Relaxed structures: MnVP2

In MnVP2, every V atom was replaced by Nb or Ta. Each began in the structure of MnVP2, and the atoms and the lattice relaxed within its symmetry.

MnVP2 (P-3m1), spin-polarized, unstable to distortion according to a learned potential, relaxed in PBE (GPAW):
{"group": "P-3m1", "cell": {"a": 3.204, "c": 5.913}, "sites": [["Mn", "1b", 0, 0, 0.5], ["P", "2d", "1/3", "2/3", 0.2608], ["V", "1a", 0, 0, 0]]}

MnTaP2 (P-3m1), held on the lattice of MnVP2, spin-polarized, relaxed in PBE (GPAW):
{"group": "P-3m1", "cell": {"a": 3.203, "c": 5.914}, "sites": [["Mn", "1b", 0, 0, 0.5], ["P", "2d", "1/3", "2/3", 0.2791], ["Ta", "1a", 0, 0, 0]]}
